Computed properties of TaNb3Ni4Pt4 (Pmm2)

TaNb3Ni4Pt4 was modelled from NbPt2 (Immm) by making a 2 + 2 superlattice of Pt and Ni (100) planes, then replacing 25% of the Nb by Ta in an ordered pattern.

PBEsol: plane-wave DFT (VASP), gave the structure
SevenNet-l3i5: machine-learned potential, relaxed for itself

Computing times, on virtual CPUs of a shared AMD EPYC server
Method | k-points | One run
PBEsol (VASP) | 9×6×4 | not given
r2SCAN (Quantum ESPRESSO) | 9×6×4 | 22 min on 16 CPUs
MS-PBEl (VASP) | 9×6×4 | not given
SevenNet-l3i5 | n/a | 1.2 s on 1 CPU
One run is the wall time to compute the 12-atom cell from scratch, at fixed geometry with those k-points, plus any analysis of its bands, orbitals and charges, which differs between methods.

The properties listed below are for a state with no moment on Ni. The density of states is a broadened average over interpolated bands, and can be 20% or more from the value at the Fermi level itself.

Formation energy (eV/atom): PBEsol gives −0.512, SevenNet-l3i5 gives −0.519
Volume per atom (Å³): PBEsol gives 14.19, SevenNet-l3i5 gives 14.93
Bulk modulus (GPa): SevenNet-l3i5 gives 171
Density of states within 0.4 eV of E_F (states/eV per atom): PBEsol gives 0.67

It has no band gap in PBEsol, and the states at the Fermi level are mainly Ni d and Nb d.

At 0 K, SevenNet-l3i5 finds no imaginary vibration in a supercell of 48 atoms.

The crystal is orthorhombic (Pmm2). Its primitive cell in extended XYZ format, in Å:
12
Lattice="0 3.772 0 0 0 5.5 8.2097 0 0" pbc="T T T"
Ta 0 0 0.084
Nb 0 0 2.782
Nb 4.105 1.886 1.284
Nb 4.105 1.886 4.092
Ni 2.754 0 0.018
Ni 6.865 1.886 1.358
Ni 5.455 0 0.018
Ni 1.344 1.886 1.358
Pt 2.694 0 2.642
Pt 6.8 1.886 4.236
Pt 5.516 0 2.642
Pt 1.41 1.886 4.236